Relaxed structures: NiBiO4

Films of NiBiO4 with (110) faces were cut to different thicknesses. Each has the bulk's composition, and bare surfaces. Indices refer to the conventional cell of the ordered crystal (I41md). On the tetragonal axes of the simpler crystal in which Ni and Bi aren't told apart, (110) is of the type {100}. The in-plane lattice was held at the bulk's, and all atoms relaxed.

The (110) surface of NiBiO4 (I41md), 4.7 Å film, spin-polarized, relaxed in r2SCAN:
12
Lattice="5.669 -0.0388 0 -2.2911 5.1855 0 0 0 17.193" pbc="T T F"
O 5.091 0.609 6.495
O 0.78 2.903 6.574
Bi 2.399 3.962 7.355
Ni 0.8 1.357 7.53
O -1.363 4.738 8.145
O 2.48 1.95 8.161
O -0.354 1.97 9.032
O 1.471 4.719 9.048
Ni 3.634 1.338 9.663
Bi -0.436 3.982 9.838
O 3.615 2.884 10.619
O 2.256 0.629 10.698

The (110) surface of NiBiO4 (I41md), 4.7 Å film, spin-polarized, relaxed in PBEsol:
12
Lattice="5.6543 0.0003 0 -2.2494 5.1876 0 0 0 17.193" pbc="T T F"
O 5.094 0.693 6.519
O 0.723 2.933 6.675
Bi 2.427 4.003 7.354
Ni 0.795 1.375 7.571
O 2.507 1.892 8.103
O -1.279 4.749 8.103
O -0.32 1.892 9.09
O 1.548 4.749 9.09
Ni 3.622 1.375 9.622
Bi -0.4 4.003 9.839
O 3.55 2.933 10.519
O 2.267 0.692 10.674

The (110) surface of NiBiO4 (I41md), 7.1 Å film, spin-polarized, relaxed in r2SCAN:
18
Lattice="5.669 -0.0388 0 -2.2911 5.1855 0 0 0 19.5568" pbc="T T F"
O 5.159 0.554 6.454
O 0.824 2.881 6.56
Bi 2.454 3.929 7.343
Ni 0.845 1.33 7.514
O -1.331 4.714 8.142
O 2.475 1.971 8.221
O -0.374 1.934 8.972
O 1.433 4.76 8.96
Ni 3.7 1.299 9.778
Bi -0.306 3.872 9.778
O 2.108 0.635 10.597
O 3.612 2.999 10.585
O 4.804 0.442 11.336
O 0.874 3.267 11.414
Ni 2.573 3.877 12.043
Bi 0.939 1.241 12.214
O -1.665 4.514 12.997
O 2.436 2.342 13.103

The (110) surface of NiBiO4 (I41md), 7.1 Å film, spin-polarized, relaxed in PBEsol (doubtful):
18
Lattice="5.6543 0.0003 0 -2.2494 5.1876 0 0 0 19.5568" pbc="T T F"
O 5.215 0.633 6.508
O 0.897 2.847 6.646
Bi 2.527 3.955 7.381
Ni 0.917 1.298 7.565
O -1.178 4.699 8.047
O 2.62 1.874 8.208
O -0.338 1.855 9.01
O 1.518 4.73 9.032
Ni 3.683 1.305 9.778
Bi -0.298 3.854 9.778
O 2.033 0.681 10.525
O 3.539 3.022 10.546
O 4.629 0.556 11.349
O 0.828 3.383 11.51
Ni 2.529 3.952 11.992
Bi 0.921 1.298 12.175
O -1.697 4.549 12.911
O 2.458 2.442 13.049

The (110) surface of NiBiO4 (I41md), 9.5 Å film, spin-polarized, relaxed in r2SCAN:
24
Lattice="5.669 -0.0388 0 -2.2911 5.1855 0 0 0 21.9206" pbc="T T F"
O 5.142 0.579 6.443
O 0.817 2.882 6.535
Bi 2.426 3.949 7.328
Ni 0.824 1.342 7.507
O -1.369 4.727 8.136
O 2.459 1.998 8.223
O 1.377 4.783 8.916
O -0.383 1.951 8.971
Ni 3.671 1.319 9.747
Bi -0.341 3.898 9.778
O 2.1 0.644 10.591
O 3.651 2.971 10.643
O 4.796 0.378 11.278
O 0.955 3.236 11.33
Bi 0.804 1.305 12.143
Ni 2.525 3.912 12.174
O -1.528 4.544 12.95
O 2.522 2.19 13.004
O 1.313 4.591 13.697
O -0.223 2.135 13.785
Ni -0.321 3.935 14.414
Bi 3.571 1.356 14.593
O 1.962 0.289 15.386
O 3.996 3.171 15.478

The (110) surface of NiBiO4 (I41md), 9.5 Å film, spin-polarized, relaxed in PBEsol:
24
Lattice="5.6543 0.0003 0 -2.2494 5.1876 0 0 0 21.9206" pbc="T T F"
O 5.132 0.682 6.505
O 0.767 2.911 6.672
Bi 2.457 3.992 7.347
Ni 0.826 1.354 7.577
O -1.261 4.735 8.068
O 2.523 1.945 8.199
O 1.46 4.798 8.984
O -0.329 1.87 9.072
Ni 3.652 1.348 9.746
Bi -0.324 3.91 9.784
O 2.066 0.703 10.533
O 3.565 3.043 10.575
O 4.69 0.449 11.345
O 0.941 3.297 11.388
Bi 0.801 1.316 12.136
Ni 2.528 3.942 12.175
O -1.454 4.464 12.849
O 2.585 2.204 12.937
O 1.399 4.538 13.722
O -0.136 2.141 13.853
Ni -0.298 3.948 14.344
Bi 3.582 1.399 14.574
O 1.891 0.317 15.249
O 4.007 3.276 15.416
